Computed properties of Hf2Ti2In2AlGa (Pmm2)

Hf2Ti2In2AlGa was modelled from HfTiInAl (P4mm) by making a 1 + 1 superlattice of Al and Ga (100) planes.

Method
Structure relaxed by r2SCAN in our DFT code. Relaxed separately: the hybrid HSE06 (our DFT code), PBEsol (our DFT code) and the hybrid HSE12s+SOC (our DFT code).

Computing times, on virtual CPUs of a shared AMD EPYC server
Method | k-points | One run
r2SCAN (our DFT code) | 13×6×5 | 2.5 min on 1 CPU
r2SCAN (VASP) | 13×6×5 | not given
PBEsol (our DFT code) | 13×6×5 | 1.8 min on 1 CPU
MVS (VASP) | 13×6×5 | not given
r2SCAN+SOC (our DFT code) | 13×6×5 | 2.8 min on 4 CPUs
HSE06 (our DFT code) | 12×6×5 | 2.4 min on 8 CPUs
HSE12s+SOC (our DFT code) | 12×6×5 | 12 min on 16 CPUs
One run is the wall time to compute the 8-atom cell from scratch, at fixed geometry with those k-points, plus any analysis of its bands, orbitals and charges, which differs between methods.

HSE06 tends to make a metal's bands too wide and its moments too large, so a GGA is often nearer to measurement. HSE12s+SOC tends to make a metal's bands too wide and its moments too large, so a GGA is often nearer to measurement. HSE12s is a refit of the screened hybrid HSE06, with more exact exchange of half the range. The density of states is a broadened average over interpolated bands, and can be 20% or more from the value at the Fermi level itself.

Structure
Orthorhombic, Pmm2 (No. 25), with a = 2.969 Å, b = 5.957 Å, c = 8.410 Å
Ga 1d (1/2, 1/2, 0.239)
Al 1c (1/2, 0, 0.239)
Ti 2g (0, 0.252, 0.457)
In 1d (1/2, 1/2, 0.718), 1c (1/2, 0, 0.717)
Hf 2g (0, 0.250, 0.000)

Properties
Property | r2SCAN | HSE06 | PBEsol | HSE12s+SOC
Formation energy (eV/atom) | −0.355 | −0.335 | −0.331 | n/a
Volume per atom (Å³) | 18.59 | 18.66 | 18.17 | 18.68
Density of states within 0.4 eV of E_F (states/eV per atom) | 0.66 | 0.52 | 0.73 | 0.53

It has no band gap in r2SCAN, and the states at the Fermi level are mainly Ti d and Hf d. It has none in HSE06 or HSE12s+SOC either.

Stability
At 0 K, PBEsol finds no imaginary vibration at the zone centre.